Computed properties of Pb2GeTe4 (P21/m)

This crystal was built from Ba2SiTe4 (P21/m) by replacing Si by Ge, then replacing Ba by Pb.

How was it computed?
Structure relaxed by r2SCAN in our DFT code. Also run on that structure: r2SCAN+SOC (our DFT code). Relaxed separately: PBEsol (our DFT code) and the machine-learned potential PET-OMat-S.

Computing times, on virtual CPUs of a shared AMD EPYC server
Method | k-points | One run
r2SCAN (our DFT code) | 5×4×4 | 2.2 min on 2 CPUs
r2SCAN (GPAW) | 5×4×4 | not given
PBEsol (our DFT code) | 5×4×4 | 1.9 min on 1 CPU
r2SCAN+SOC (our DFT code) | 5×4×4 | 3.6 min on 6 CPUs
PET-OMat-S | n/a | under 1 s on 1 CPU
One run is the wall time to compute the 14-atom cell from scratch, at fixed geometry with those k-points, plus any analysis of its bands, orbitals and charges, which differs between methods.

A machine-learned potential finds that this structure, once disturbed, distorts and gains at least 34 meV per atom. The density of states is a broadened average over interpolated bands, and can be 20% or more from the value at the Fermi level itself.

Where are the atoms?
The crystal is monoclinic (P21/m). Its primitive cell in extended XYZ format, in Å:
14
Lattice="7.6186 0 0.2119 0 7.5403 0 -2.8537 0 8.3543" pbc="T T T"
Ge 5.325 1.885 1.813
Ge -0.56 5.655 6.754
Te 3.299 1.885 3.394
Te 1.466 5.655 5.172
Te 1.864 1.885 7.654
Te 2.901 5.655 0.912
Te -0.681 3.836 2.155
Te 5.445 3.705 6.411
Te 5.445 0.065 6.411
Te -0.681 7.475 2.155
Pb 1.861 1.885 0.627
Pb 2.903 5.655 7.94
Pb -0.018 1.885 4.706
Pb 4.783 5.655 3.86

What does the calculation predict?
Property | r2SCAN | PBEsol | r2SCAN+SOC | PET-OMat-S
Formation energy (eV/atom) | −0.233 | −0.136 | n/a | −0.180
Volume per atom (Å³) | 34.61 | 31.70 | n/a | 34.79
Density of states within 0.4 eV of E_F (states/eV per atom) | 0.20 | 0.23 | 0.25 | n/a
Highest phonon at Γ (cm⁻¹) | n/a | 221 | n/a | 221

It has no band gap in r2SCAN, and the states at the Fermi level are mainly Te p.

What is known of its stability?
At 0 K, PBEsol finds it unstable, with imaginary vibration at the zone centre (down to 51i cm⁻¹).